Relaxed structures: WMoS2Se2

In WMoS2Se2, one W atom in 4 was replaced by V, Cr or Ga. All runs used one cell of 24 atoms, in which the atoms and the lattice relaxed.

V substituting for W in WMoS2Se2 (P-6m2), 1 in 4, spin-polarized, relaxed in PBE+D3(BJ) (GPAW):
{"group": "P-6m2", "cell": {"a": 6.428, "c": 12.337}, "sites": [["Mo", "1b", 0, 0, 0.5], ["Mo", "3k", 0.5, 0, 0.5], ["S", "2h", "1/3", "2/3", 0.3749], ["S", "6n", 0.3335, 0.1668, 0.3747], ["Se", "2g", 0, 0, 0.139], ["Se", "6n", 0.0063, 0.5032, 0.1358], ["V", "1c", "1/3", "2/3", 0], ["W", "3j", 0.332, 0.166, 0]]}

Cr substituting for W in WMoS2Se2 (P-6m2), 1 in 4, relaxed in PBE+D3(BJ) (GPAW) (doubtful):
{"group": "P-6m2", "cell": {"a": 6.403, "c": 12.373}, "sites": [["Cr", "1c", "1/3", "2/3", 0], ["Mo", "1b", 0, 0, 0.5], ["Mo", "3k", 0, 0.5, 0.5], ["S", "2h", "1/3", "2/3", 0.3749], ["S", "6n", 0.3336, 0.1668, 0.3748], ["Se", "2g", 0, 0, 0.1389], ["Se", "6n", 0.01, 0.505, 0.1344], ["W", "3j", 0.3322, 0.1661, 0]]}

Ga substituting for W in WMoS2Se2 (P-6m2), 1 in 4, spin-polarized, relaxed in PBE+D3(BJ) (GPAW):
{"group": "P-6m2", "cell": {"a": 6.505, "c": 12.321}, "sites": [["Ga", "1c", "1/3", "2/3", 0], ["Mo", "1b", 0, 0, 0.5], ["Mo", "3k", 0.5001, 0.0001, 0.5], ["S", "2h", "1/3", "2/3", 0.3758], ["S", "6n", 0.3335, 0.1667, 0.3755], ["Se", "2g", 0, 0, 0.1354], ["Se", "6n", 0.5021, 0.0042, 0.1389], ["W", "3j", 0.3368, 0.1684, 0]]}
